Relaxed structures: ZrTiSn

Films of ZrTiSn were cut with (001) or (100) faces. Each has the bulk's composition, and bare surfaces. Indices refer to the conventional cell of the ordered crystal (I4/mmm). The in-plane lattice was held at the bulk's, and all atoms relaxed.

ZrTiSn (I4/mmm), spin-polarized, relaxed in r2SCAN:
{"group": "I4/mmm", "cell": {"a": 4.041, "c": 15.529}, "sites": [["Sn", "4e", 0, 0, 0.3679], ["Ti", "4c", 0, 0.5, 0], ["Zr", "4e", 0, 0, 0.1773]]}

The (001) surface of ZrTiSn (I4/mmm), 7.8 Å film, spin-polarized, relaxed in r2SCAN:
6
Lattice="4.0414 0 0 0 4.0414 0 0 0 18.5737" pbc="T T F"
Zr 2.021 2.021 6.874
Sn 0 0 7.096
Ti 2.021 0 9.287
Ti 0 2.021 9.287
Sn 0 0 11.477
Zr 2.021 2.021 11.699

The (001) surface of ZrTiSn (I4/mmm), 7.8 Å film, spin-polarized, relaxed in PBEsol:
6
Lattice="3.9549 0 0 0 3.9549 0 0 0 18.5737" pbc="T T F"
Zr 1.977 1.977 6.883
Sn 0 0 7.128
Ti 1.977 0 9.287
Ti 0 1.977 9.287
Sn 0 0 11.446
Zr 1.977 1.977 11.691

The (100) surface of ZrTiSn (I4/mmm), 7.9 Å film, spin-polarized, relaxed in r2SCAN:
24
Lattice="15.5288 0 0 0 4.0414 0 0 0 18.9324" pbc="T T F"
Sn 2.152 2.021 6.194
Sn 13.377 2.021 6.194
Ti 0 0 6.423
Ti 7.764 0 6.562
Zr 5.104 2.021 6.642
Zr 10.424 2.021 6.642
Ti 0 2.021 8.218
Zr 2.775 0 8.357
Zr 12.754 0 8.357
Sn 5.736 0 8.608
Sn 9.792 0 8.608
Ti 7.764 2.021 8.59
Ti 0 0 10.343
Sn 2.028 2.021 10.325
Sn 13.501 2.021 10.325
Zr 4.989 2.021 10.576
Zr 10.539 2.021 10.576
Ti 7.764 0 10.715
Zr 2.66 0 12.291
Zr 12.869 0 12.291
Ti 0 2.021 12.371
Ti 7.764 2.021 12.509
Sn 5.613 0 12.738
Sn 9.916 0 12.738
